Relaxed structures: SrHfO3

In SrHfO3, every Sr atom was replaced by Zn or Pb. Each began in the structure of SrHfO3, and the atoms and the lattice relaxed within its symmetry.

SrHfO3 (I4/mcm), relaxed in LDA (GPAW):
{"group": "I4/mcm", "cell": {"a": 5.66, "c": 8.212}, "sites": [["Hf", "4c", 0, 0, 0], ["O", "4a", 0, 0, 0.25], ["O", "8h", 0.1913, 0.3087, 0.5], ["Sr", "4b", 0, 0.5, 0.25]]}

ZnHfO3 (I4/mcm), unstable to distortion according to a learned potential, relaxed in HSE06 (VASP):
{"group": "I4/mcm", "cell": {"a": 5.549, "c": 7.831}, "sites": [["Hf", "4c", 0, 0, 0], ["O", "4a", 0, 0, 0.25], ["O", "8h", 0.1596, 0.3404, 0.5], ["Zn", "4b", 0, 0.5, 0.25]]}

ZnHfO3 (I4/mcm), unstable to distortion according to a learned potential, relaxed in PBEsol (VASP):
{"group": "I4/mcm", "cell": {"a": 5.535, "c": 7.841}, "sites": [["Hf", "4c", 0, 0, 0], ["O", "4a", 0, 0, 0.25], ["O", "8h", 0.1587, 0.3413, 0.5], ["Zn", "4b", 0, 0.5, 0.25]]}

ZnHfO3 (I4/mcm), unstable to distortion according to a learned potential, relaxed in r2SCAN (VASP):
{"group": "I4/mcm", "cell": {"a": 5.549, "c": 7.838}, "sites": [["Hf", "4c", 0, 0, 0], ["O", "4a", 0, 0, 0.25], ["O", "8h", 0.1592, 0.3408, 0.5], ["Zn", "4b", 0, 0.5, 0.25]]}

ZnHfO3 (I4/mcm), unstable to distortion according to a learned potential, relaxed in LDA (GPAW):
{"group": "I4/mcm", "cell": {"a": 5.493, "c": 7.794}, "sites": [["Hf", "4c", 0, 0, 0], ["O", "4a", 0, 0, 0.25], ["O", "8h", 0.1567, 0.3433, 0.5], ["Zn", "4b", 0, 0.5, 0.25]]}

PbHfO3 (I4/mcm), unstable to distortion according to a learned potential, relaxed in HSE06 (VASP):
{"group": "I4/mcm", "cell": {"a": 5.764, "c": 8.284}, "sites": [["Hf", "4c", 0, 0, 0], ["O", "4a", 0, 0, 0.25], ["O", "8h", 0.2029, 0.2971, 0.5], ["Pb", "4b", 0, 0.5, 0.25]]}

PbHfO3 (I4/mcm), unstable to distortion according to a learned potential, relaxed in PBEsol (VASP):
{"group": "I4/mcm", "cell": {"a": 5.742, "c": 8.281}, "sites": [["Hf", "4c", 0, 0, 0], ["O", "4a", 0, 0, 0.25], ["O", "8h", 0.1997, 0.3003, 0.5], ["Pb", "4b", 0, 0.5, 0.25]]}

PbHfO3 (I4/mcm), unstable to distortion according to a learned potential, relaxed in LDA (GPAW):
{"group": "I4/mcm", "cell": {"a": 5.696, "c": 8.242}, "sites": [["Hf", "4c", 0, 0, 0], ["O", "4a", 0, 0, 0.25], ["O", "8h", 0.1955, 0.3045, 0.5], ["Pb", "4b", 0, 0.5, 0.25]]}
